Hf6ZnSn2 (P-62m)

The starting structure is a calculated one from the Alexandria database (agm002325070).

Our DFT code relaxed the cell in r2SCAN, with our DFT code's soft PAW datasets, plane waves to 500 eV, Gaussian smearing of 0.1 eV. That geometry also served for the hybrid HSE06 (our DFT code) and MS1 (VASP). A copy was also relaxed with PBEsol (our DFT code).

Computing times, on virtual CPUs of a shared AMD EPYC server
Method | k-points | One run
r2SCAN (our DFT code) | 5×5×9 | 1.8 min on 1 CPU
r2SCAN (VASP) | 5×5×9 | not given
PBEsol (our DFT code) | 5×5×9 | 53 s on 1 CPU
MS1 (VASP) | 5×5×9 | not given
r2SCAN+SOC (our DFT code) | 5×5×9 | 3.4 min on 2 CPUs
HSE06 (our DFT code) | 5×5×9 | 95 s on 8 CPUs
HISS (our DFT code) | 5×5×9 | 95 s on 8 CPUs
One run is the wall time to compute the 9-atom cell from scratch, at fixed geometry with those k-points, plus any analysis of its bands, orbitals and charges, which differs between methods.

HSE06 tends to make a metal's bands too wide and its moments too large, so a GGA is often nearer to measurement. MS1 is a meta-GGA “made simple”, with one fitted parameter. The density of states is a broadened average over interpolated bands, and can be 20% or more from the value at the Fermi level itself.

The crystal is hexagonal (P-62m). Its primitive cell in fractional coordinates:
a, b, c = 7.673, 7.673, 3.744 Å; α, β, γ = 90°, 90°, 120°
Zn 0 0 0
Sn 0.6667 0.3333 0.5
Sn 0.3333 0.6667 0.5
Hf 0 0.6035 0
Hf 0.6035 0 0
Hf 0.3965 0.3965 0
Hf 0 0.2469 0.5
Hf 0.2469 0 0.5
Hf 0.7531 0.7531 0.5

Property | Method and value
Formation energy (eV/atom) | r2SCAN gives −0.330, PBEsol gives −0.326
Volume per atom (Å³) | r2SCAN gives 21.21, PBEsol gives 20.72
Bulk modulus (GPa) | PBEsol gives 124
Density of states at E_F (states/eV per atom) | r2SCAN gives 0.70, HSE06 gives 0.57, PBEsol gives 0.79, MS1 gives 0.79
Shear modulus (GPa) | PBEsol gives 65
Debye temperature from elasticity (K) | PBEsol gives 279
Highest phonon at Γ (cm⁻¹) | PBEsol gives 232

It has no band gap in r2SCAN, and the states at the Fermi level are mainly Hf d. It has none in HSE06 or HISS either. The machine-learned potential SevenNet-l3i5 has no result, as it relaxes the parent to another structure.

At 0 K, PBEsol finds no imaginary vibration at the zone centre.